Relaxed structures: CrSi

Films of CrSi with (001) faces were cut to different thicknesses. Each has the bulk's composition, and bare surfaces. The in-plane lattice was held at the bulk's, and all atoms relaxed.

The (001) surface of CrSi (P213), 4.5 Å film, relaxed in PBEsol (GPAW) (doubtful):
8
Lattice="4.5557 0 0 0 4.5557 0 0 0 16.2928" pbc="T T F"
Si 0.618 0.493 6.777
Si 3.938 2.771 6.777
Cr 2.906 0.499 7.339
Cr 1.65 2.776 7.339
Cr 0.628 1.779 8.954
Cr 3.928 4.057 8.954
Si 2.896 1.785 9.516
Si 1.66 4.063 9.516

The (001) surface of CrSi (P213), 4.5 Å film, relaxed in LDA (VASP) (doubtful):
8
Lattice="4.5259 0 0 0 4.5259 0 0 0 16.2928" pbc="T T F"
Si 0.624 0.48 6.782
Si 3.902 2.743 6.782
Cr 2.895 0.483 7.36
Cr 1.63 2.746 7.36
Cr 0.632 1.78 8.933
Cr 3.893 4.043 8.933
Si 2.887 1.783 9.511
Si 1.639 4.046 9.511

The (001) surface of CrSi (P213), 6.8 Å film, relaxed in PBEsol (GPAW) (doubtful):
12
Lattice="4.5557 0 0 0 4.5557 0 0 0 18.5665" pbc="T T F"
Si 3.883 2.661 6.578
Cr 3.017 0.35 6.858
Si 0.795 0.845 7.362
Cr 1.634 3.03 7.471
Cr 3.927 4.072 8.675
Si 2.96 1.752 8.934
Si 1.596 4.03 9.632
Cr 0.629 1.794 9.891
Cr 2.922 0.753 11.096
Si 3.76 3.123 11.205
Cr 1.539 2.628 11.709
Si 0.673 0.383 11.989

The (001) surface of CrSi (P213), 6.8 Å film, relaxed in LDA (VASP) (doubtful):
12
Lattice="4.5259 0 0 0 4.5259 0 0 0 18.5665" pbc="T T F"
Si 3.866 2.631 6.595
Cr 3.016 0.331 6.898
Si 0.807 0.84 7.362
Cr 1.631 3.011 7.481
Cr 3.897 4.059 8.671
Si 2.945 1.756 8.948
Si 1.58 4.019 9.619
Cr 0.629 1.796 9.896
Cr 2.895 0.748 11.086
Si 3.719 3.103 11.205
Cr 1.51 2.593 11.669
Si 0.66 0.368 11.972

The (001) surface of CrSi (P213), 9.1 Å film, relaxed in PBEsol (GPAW) (doubtful):
16
Lattice="4.5557 0 0 0 4.5557 0 0 0 20.8403" pbc="T T F"
Si 3.843 2.558 6.563
Cr 3.009 0.23 6.801
Si 0.792 0.777 7.395
Cr 1.591 2.992 7.487
Cr 3.92 3.991 8.67
Si 2.919 1.643 8.878
Si 1.553 3.841 9.736
Cr 0.596 1.618 9.802
Cr 2.874 0.66 11.038
Si 3.831 2.993 11.105
Si 0.641 0.635 11.962
Cr 1.642 2.843 12.17
Si 3.07 1.501 13.445
Cr 3.868 3.842 13.353
Cr 0.731 2.048 14.039
Si 1.565 4.276 14.278

The (001) surface of CrSi (P213), 9.1 Å film, relaxed in LDA (VASP) (doubtful):
16
Lattice="4.5259 0 0 0 4.5259 0 0 0 20.8403" pbc="T T F"
Si 3.817 2.509 6.583
Cr 3.01 0.189 6.852
Si 0.803 0.766 7.416
Cr 1.575 2.968 7.506
Cr 3.884 3.967 8.671
Si 2.894 1.638 8.897
Si 1.533 3.815 9.74
Cr 0.587 1.608 9.805
Cr 2.85 0.655 11.035
Si 3.796 2.973 11.1
Si 0.631 0.625 11.943
Cr 1.621 2.821 12.169
Cr 3.838 3.821 13.334
Si 3.066 1.497 13.424
Cr 0.747 2.073 13.989
Si 1.554 4.279 14.258

The (001) surface of CrSi (P213), 11.4 Å film, relaxed in PBEsol (GPAW) (doubtful):
20
Lattice="4.5557 0 0 0 4.5557 0 0 0 23.1141" pbc="T T F"
Si 3.834 2.604 6.559
Cr 3.017 0.279 6.806
Si 0.795 0.824 7.367
Cr 1.584 3.031 7.504
Cr 3.932 4.044 8.66
Si 2.936 1.694 8.889
Si 1.558 3.925 9.73
Cr 0.613 1.676 9.801
Cr 2.898 0.692 11.067
Si 3.875 3.051 11.098
Si 0.681 0.773 12.017
Cr 1.657 2.97 12.047
Cr 3.942 3.954 13.314
Si 2.997 1.647 13.385
Si 1.619 3.972 14.225
Cr 0.623 1.766 14.454
Cr 2.972 0.753 15.61
Si 3.761 3.102 15.747
Cr 1.538 2.557 16.308
Si 0.722 0.327 16.555

The (001) surface of CrSi (P213), 11.4 Å film, relaxed in LDA (VASP) (doubtful):
20
Lattice="4.5259 0 0 0 4.5259 0 0 0 23.1141" pbc="T T F"
Si 3.809 2.558 6.59
Cr 3.027 0.241 6.864
Si 0.812 0.819 7.392
Cr 1.568 3.014 7.538
Cr 3.902 4.029 8.67
Si 2.92 1.697 8.917
Si 1.541 3.91 9.745
Cr 0.613 1.675 9.808
Cr 2.876 0.696 11.071
Si 3.853 3.04 11.104
Si 0.672 0.777 12.01
Cr 1.65 2.959 12.043
Cr 3.913 3.938 13.306
Si 2.984 1.647 13.369
Si 1.606 3.96 14.197
Cr 0.624 1.766 14.444
Cr 2.958 0.751 15.576
Si 3.713 3.082 15.722
Cr 1.499 2.504 16.25
Si 0.717 0.295 16.524
